ScNi2Sb (Fm-3m)

This crystal was derived from ZrNi2Sb (Fm-3m) by replacing Zr by Sc.

The geometry is from PBEsol (Quantum ESPRESSO, 100 Ry cutoff) under symmetry constraints. Values from the machine-learned potential SevenNet-0 and LDA (VASP) follow a separate relaxation.

Computing times, on virtual CPUs of a shared Intel Xeon server
Method | k-points | One run
PBEsol (Quantum ESPRESSO) | 10×10×10 | 2.3 min on 2 CPUs
LDA (VASP) | 10×10×10 | not given
r2SCAN (VASP) | 10×10×10 | not given
SevenNet-0 | n/a | under 1 s on 1 CPU
One run is the wall time to compute the 4-atom cell from scratch, at fixed geometry with those k-points, plus any analysis of its bands, orbitals and charges, which differs between methods.

The properties listed below are for a state with no moment on Ni. The Fermi velocity is from interpolated bands, which at times puts it 10 to 20% too low. The density of states is a broadened average over interpolated bands, and can be 20% or more from the value at the Fermi level itself.

The crystal is cubic (Fm-3m). Its primitive cell in POSCAR format:
ScNi2Sb
1.0
0 3.0856 3.0856
3.0856 0 3.0856
3.0856 3.0856 0
Ni Sc Sb
2 1 1
Direct
0.25 0.25 0.25
0.75 0.75 0.75
0.5 0.5 0.5
0 0 0

Property | Method and value
Formation energy (eV/atom) | PBEsol gives −0.580, SevenNet-0 gives −0.551, LDA gives −0.616
Volume per atom (Å³) | PBEsol gives 14.69, SevenNet-0 gives 15.11, LDA gives 14.28
Density of states at E_F (states/eV per atom) | PBEsol gives 0.48, LDA gives 0.47
Mean Fermi velocity (10⁵ m/s) | PBEsol gives 3.7, LDA gives 3.8

It has no band gap in PBEsol.

At 0 K, SevenNet-0 finds almost no stiffness against one strain.